Relaxed structures: Ag3CuSe2

The crystal structure of Ag3CuSe2 was changed from R32 to Ibam or R-3m. The composition was held, and the atoms and the lattice relaxed within each structure's symmetry.

Ag3CuSe2 (Ibam), unstable to distortion according to a learned potential, relaxed in PBEsol (VASP) (doubtful: it relaxed to a cell whose proportions differ from the given one's by over 8%):
{"group": "Ibam", "cell": {"a": 4.336, "b": 12.843, "c": 7.965}, "sites": [["Ag", "4a", 0, 0, 0.25], ["Ag", "8g", 0, 0.3344, 0.25], ["Cu", "4d", 0, 0.5, 0], ["Se", "8j", 0.1404, 0.1402, 0]]}

Ag3CuSe2 (R-3m), unstable to distortion according to a learned potential, relaxed in PBEsol (VASP):
{"group": "R-3m", "cell": {"a": 8.177, "c": 8.389}, "sites": [["Ag", "9d", 0, 0.5, 0.5], ["Cu", "3b", 0, 0, 0.5], ["Se", "6c", 0, 0, 0.2356]]}
